Relaxed structures: Ni2Se3

Films of Ni2Se3 with (10-11) faces were cut to different thicknesses. Each has the bulk's composition, and bare surfaces. The in-plane lattice was held at the bulk's, and all atoms relaxed.

Ni2Se3 (R-3c), relaxed in r2SCAN:
{"group": "R-3c", "cell": {"a": 6.115, "c": 16.025}, "sites": [["Ni", "12c", 0, 0, 0.1532], ["Se", "18e", 0, 0.3068, 0.75]]}

Ni2Se3 (R-3c), relaxed in r2SCAN+rVV10:
{"group": "R-3c", "cell": {"a": 6.098, "c": 15.909}, "sites": [["Ni", "12c", 0, 0, 0.1531], ["Se", "18e", 0, 0.3077, 0.75]]}

The (10-11) surface of Ni2Se3 (R-3c), 5.0 Å film, relaxed in r2SCAN:
10
Lattice="6.4027 0.0699 0 -2.9782 5.3404 0 0 0 17.4298" pbc="T T F"
Se 3.316 0.736 6.841
Se -2.147 3.892 7.195
Ni 2.153 4.894 7.463
Ni 1.486 0.555 8.24
Se 1.045 2.941 8.171
Ni -1.118 3.151 9.19
Se 5.726 0.835 9.259
Ni 1.64 4.222 9.967
Se -0.463 5.154 10.235
Se 3.455 3.04 10.589

The (10-11) surface of Ni2Se3 (R-3c), 5.0 Å film, relaxed in PBEsol:
10
Lattice="6.2659 0.0001 0 -2.9726 5.3305 0 0 0 17.4298" pbc="T T F"
Se 3.289 0.759 6.87
Se 4.112 3.749 7.202
Ni 2.105 4.852 7.497
Se 0.964 2.908 8.095
Ni 1.436 0.498 8.221
Ni -1.116 3.175 9.209
Se 5.622 0.765 9.335
Ni 1.508 4.151 9.933
Se -0.498 5.254 10.228
Se 3.297 2.914 10.56

The (10-11) surface of Ni2Se3 (R-3c), 5.0 Å film, relaxed in r2SCAN+rVV10:
10
Lattice="6.3652 0.0586 0 -2.97 5.3258 0 0 0 17.4298" pbc="T T F"
Se 3.308 0.75 6.848
Se -2.138 3.857 7.195
Ni 2.144 4.88 7.47
Se 1.026 2.932 8.149
Ni 1.474 0.549 8.237
Ni -1.115 3.143 9.193
Se 5.699 0.818 9.281
Ni 1.611 4.196 9.96
Se -0.472 5.161 10.235
Se 3.417 3 10.582

The (10-11) surface of Ni2Se3 (R-3c), 7.5 Å film, relaxed in r2SCAN:
15
Lattice="6.4027 0.0699 0 -2.9782 5.3404 0 0 0 19.9319" pbc="T T F"
Se 3.307 0.661 6.744
Se 4.246 3.822 7.315
Ni 2.138 4.794 7.395
Ni 1.395 0.617 8.024
Se 1.129 3.002 8.355
Se 5.668 0.772 9.135
Ni -1.076 3.007 9.457
Se -0.603 5.255 9.966
Ni 1.557 4.475 10.475
Se 3.339 2.974 10.796
Se 0.403 2.597 11.577
Ni 2.292 1.118 11.908
Ni 4.75 2.751 12.537
Se 4.469 0.446 12.617
Se -1.729 4.854 13.188

The (10-11) surface of Ni2Se3 (R-3c), 7.5 Å film, relaxed in PBEsol:
15
Lattice="6.2659 0.0001 0 -2.9726 5.3305 0 0 0 19.9319" pbc="T T F"
Se 3.365 0.743 6.832
Se 4.196 3.703 7.344
Ni 2.168 4.785 7.449
Ni 1.396 0.635 7.996
Se 1.093 2.99 8.306
Se 5.595 0.733 9.24
Ni -1.067 3.017 9.49
Se -0.667 5.255 9.966
Ni 1.447 4.419 10.442
Se 3.182 2.882 10.692
Se 0.336 2.567 11.626
Ni 2.179 1.072 11.936
Ni 4.509 2.597 12.483
Se 4.363 0.302 12.588
Se -1.92 4.784 13.1

The (10-11) surface of Ni2Se3 (R-3c), 7.5 Å film, relaxed in r2SCAN+rVV10:
15
Lattice="6.3652 0.0586 0 -2.97 5.3258 0 0 0 19.9319" pbc="T T F"
Se 3.315 0.685 6.759
Se 4.236 3.789 7.319
Ni 2.145 4.786 7.402
Ni 1.393 0.622 8.022
Se 1.123 2.996 8.344
Se 5.643 0.762 9.157
Ni -1.068 3 9.462
Se -0.613 5.244 9.966
Ni 1.535 4.452 10.47
Se 3.307 2.95 10.775
Se 0.387 2.585 11.588
Ni 2.264 1.108 11.91
Ni 4.692 2.716 12.53
Se 4.441 0.413 12.613
Se -1.769 4.832 13.173

The (10-11) surface of Ni2Se3 (R-3c), 10.0 Å film, relaxed in r2SCAN:
20
Lattice="6.4027 0.0699 0 -2.9782 5.3404 0 0 0 22.4341" pbc="T T F"
Se 3.305 0.654 6.726
Se 4.278 3.858 7.356
Ni 2.152 4.828 7.389
Ni 1.417 0.644 8.067
Se 1.154 3.025 8.344
Se 5.697 0.8 9.112
Ni -1.05 3.072 9.442
Se -0.589 5.318 10.036
Ni 1.616 4.375 10.354
Se 3.479 3.011 10.906
Se 0.275 2.583 11.528
Ni 2.138 1.219 12.08
Se 4.343 0.276 12.398
Ni 4.804 2.522 12.993
Se -1.943 4.794 13.322
Se 2.6 2.569 14.09
Ni 2.337 4.95 14.367
Ni 1.602 0.766 15.045
Se -0.524 1.736 15.078
Se 0.449 4.94 15.708

The (10-11) surface of Ni2Se3 (R-3c), 10.0 Å film, relaxed in PBEsol:
20
Lattice="6.2659 0.0001 0 -2.9726 5.3305 0 0 0 22.4341" pbc="T T F"
Se 3.412 0.896 6.851
Se -2.011 3.864 7.399
Ni 2.211 4.949 7.507
Ni 1.457 0.778 8.07
Se 1.089 3.124 8.213
Se 5.688 0.875 9.295
Ni -0.983 3.234 9.492
Se 2.4 0.133 10.046
Ni 1.533 4.358 10.244
Se 3.371 3 10.819
Se 0.243 2.509 11.615
Ni 2.081 1.151 12.19
Se 4.187 0.046 12.388
Ni 4.597 2.275 12.942
Se -2.074 4.634 13.139
Se 2.524 2.385 14.221
Ni 2.157 4.731 14.364
Ni 1.402 0.56 14.927
Se -0.641 1.645 15.035
Se 0.202 4.614 15.583

The (10-11) surface of Ni2Se3 (R-3c), 10.0 Å film, relaxed in r2SCAN+rVV10:
20
Lattice="6.3652 0.0586 0 -2.97 5.3258 0 0 0 22.4341" pbc="T T F"
Se 3.307 0.685 6.745
Se -2.104 3.774 7.359
Ni 2.154 4.825 7.399
Ni 1.413 0.653 8.072
Se 1.146 3.024 8.338
Se 5.669 0.797 9.135
Ni -1.044 3.075 9.448
Se -0.593 5.314 10.037
Ni 1.599 4.357 10.351
Se 3.453 2.999 10.901
Se 0.269 2.568 11.533
Ni 2.124 1.209 12.083
Se 4.315 0.253 12.397
Ni 4.766 2.492 12.986
Se -1.947 4.77 13.299
Se 2.577 2.542 14.096
Ni 2.31 4.914 14.362
Ni 1.569 0.742 15.035
Se -0.539 1.734 15.075
Se 0.415 4.882 15.689
